Orthorhombic MgCoO2 from first principles

This crystal was derived from MgZnO2 (Pmn21; itself made from ZnO by substitution) by replacing Zn by Co.

Method
Our DFT code relaxed the cell in PBEsol, with our DFT code's soft PAW datasets, plane waves to 420 eV, Gaussian smearing of 0.1 eV. That geometry also served for the hybrid HSE06 (our DFT code) and PBEsol+U (VASP; U = 3.32 eV on Co d, U = 4 eV on Cu d, U = 5 eV on Zn d).

Computing times, on virtual CPUs of a shared Intel Xeon (Granite Rapids) server
Method | k-points | One run
PBEsol (our DFT code) | 12×7×7 | 4.9 min on 1 CPU
PBEsol+U (VASP) | 12×7×7 | not given
r2SCAN+rVV10 (our DFT code) | 12×7×7 | 2.9 min on 4 CPUs
HSE06 (our DFT code) | 7×4×4 | 3.8 min on 4 CPUs
One run is the wall time to compute the 8-atom cell from scratch, at fixed geometry with those k-points, plus any analysis of its bands, orbitals and charges, which differs between methods.

Bulk MgCoO2 was computed with parallel spins. At its relaxed geometry under PBEsol, the lower of two antiparallel starts ends about 50 meV per magnetic atom lower, so the moment, gap and stability given are not the ground state's.

Structure
{"space_group": "Pmn21 (No. 31)", "abc_angstrom": [3.239, 5.476, 5.441], "angles": [90, 90, 90], "sites": [["O", "2a", 0, 0.4279, 0.3165], ["O", "2a", 0, 0.0706, 0.687], ["Mg", "2a", 0, 0.4349, 0.6782], ["Co", "2a", 0, 0.0647, 0.3183]]}

Mg has 4 O at 1.94 to 2.00 Å; Co has 4 O at 1.92 to 2.01 Å.

Stability
At 0 K, PBEsol finds no imaginary vibration at the zone centre.

Properties
Property | Method and value
Band gap (eV) | PBEsol gives 0.00, HSE06 gives 2.60, PBEsol+U gives 1.20
Formation energy (eV/atom) | PBEsol gives −1.565
Spin moment per atom (μB) | PBEsol gives 0.75, HSE06 gives 0.75, PBEsol+U gives 0.75
Volume per atom (Å³) | PBEsol gives 12.06
Bulk modulus (GPa) | PBEsol gives 123
Harmonic-mean electron mass (m_e) | PBEsol+U gives 0.298

It has no band gap in PBEsol.

Experiment
A sample of this composition has been made, with a cell that fits Fm-3m (Chen et al., 2015).